Relaxed structures: VGe2Sb

In VGe2Sb, every V atom was replaced by Nb or Ta. Each began in the structure of VGe2Sb, and the atoms and the lattice relaxed within its symmetry.

VGe2Sb (R3m), relaxed in r2SCAN (VASP):
{"group": "R3m", "cell": {"a": 3.693, "c": 20.277}, "sites": [["Ge", "3a", 0, 0, 0.0859], ["Ge", "3a", 0, 0, 0.6841], ["Sb", "3a", 0, 0, 0.5326], ["V", "3a", 0, 0, 0.9474]]}

VGe2Sb (R3m), relaxed in RPBE (VASP):
{"group": "R3m", "cell": {"a": 3.745, "c": 20.726}, "sites": [["Ge", "3a", 0, 0, 0.0865], ["Ge", "3a", 0, 0, 0.683], ["Sb", "3a", 0, 0, 0.5332], ["V", "3a", 0, 0, 0.9473]]}

VGe2Sb (R3m), relaxed in revTPSS (VASP):
{"group": "R3m", "cell": {"a": 3.617, "c": 20.302}, "sites": [["Ge", "3a", 0, 0, 0.0892], ["Ge", "3a", 0, 0, 0.6838], ["Sb", "3a", 0, 0, 0.5295], ["V", "3a", 0, 0, 0.9475]]}

NbGe2Sb (R3m), relaxed in r2SCAN (VASP):
{"group": "R3m", "cell": {"a": 3.715, "c": 20.795}, "sites": [["Ge", "3a", 0, 0, 0.0886], ["Ge", "3a", 0, 0, 0.6893], ["Nb", "3a", 0, 0, 0.947], ["Sb", "3a", 0, 0, 0.525]]}

NbGe2Sb (R3m), relaxed in RPBE (VASP):
{"group": "R3m", "cell": {"a": 3.748, "c": 21.362}, "sites": [["Ge", "3a", 0, 0, 0.0891], ["Ge", "3a", 0, 0, 0.6882], ["Nb", "3a", 0, 0, 0.9466], ["Sb", "3a", 0, 0, 0.5261]]}

NbGe2Sb (R3m), relaxed in LDA (SIESTA):
{"group": "R3m", "cell": {"a": 3.657, "c": 20.891}, "sites": [["Ge", "3a", 0, 0, 0.09], ["Ge", "3a", 0, 0, 0.6886], ["Nb", "3a", 0, 0, 0.9467], ["Sb", "3a", 0, 0, 0.5247]]}

TaGe2Sb (R3m), relaxed in r2SCAN (VASP):
{"group": "R3m", "cell": {"a": 3.727, "c": 20.712}, "sites": [["Ge", "3a", 0, 0, 0.0885], ["Ge", "3a", 0, 0, 0.6889], ["Sb", "3a", 0, 0, 0.5254], ["Ta", "3a", 0, 0, 0.9472]]}

TaGe2Sb (R3m), relaxed in RPBE (VASP):
{"group": "R3m", "cell": {"a": 3.769, "c": 21.261}, "sites": [["Ge", "3a", 0, 0, 0.0887], ["Ge", "3a", 0, 0, 0.6879], ["Sb", "3a", 0, 0, 0.5267], ["Ta", "3a", 0, 0, 0.9467]]}

TaGe2Sb (R3m), relaxed in revTPSS (VASP):
{"group": "R3m", "cell": {"a": 3.657, "c": 20.892}, "sites": [["Ge", "3a", 0, 0, 0.311], ["Ge", "3a", 0, 0, 0.9096], ["Sb", "3a", 0, 0, 0.4761], ["Ta", "3a", 0, 0, 0.0533]]}

TaGe2Sb (R3m), relaxed in LDA (SIESTA):
{"group": "R3m", "cell": {"a": 3.663, "c": 20.767}, "sites": [["Ge", "3a", 0, 0, 0.09], ["Ge", "3a", 0, 0, 0.6883], ["Sb", "3a", 0, 0, 0.5249], ["Ta", "3a", 0, 0, 0.9468]]}

NbGe2Sb (R3m), held on the lattice of VGe2Sb, relaxed in r2SCAN (VASP):
{"group": "R3m", "cell": {"a": 3.695, "c": 20.289}, "sites": [["Ge", "3a", 0, 0, 0.3103], ["Ge", "3a", 0, 0, 0.9101], ["Nb", "3a", 0, 0, 0.0526], ["Sb", "3a", 0, 0, 0.477]]}

NbGe2Sb (R3m), held on the lattice of VGe2Sb, relaxed in RPBE (VASP):
{"group": "R3m", "cell": {"a": 3.745, "c": 20.725}, "sites": [["Ge", "3a", 0, 0, 0.3113], ["Ge", "3a", 0, 0, 0.9099], ["Nb", "3a", 0, 0, 0.0529], ["Sb", "3a", 0, 0, 0.4759]]}

NbGe2Sb (R3m), held on the lattice of VGe2Sb, relaxed in LDA (SIESTA):
{"group": "R3m", "cell": {"a": 3.629, "c": 20.164}, "sites": [["Ge", "3a", 0, 0, 0.091], ["Ge", "3a", 0, 0, 0.6894], ["Nb", "3a", 0, 0, 0.947], ["Sb", "3a", 0, 0, 0.5226]]}
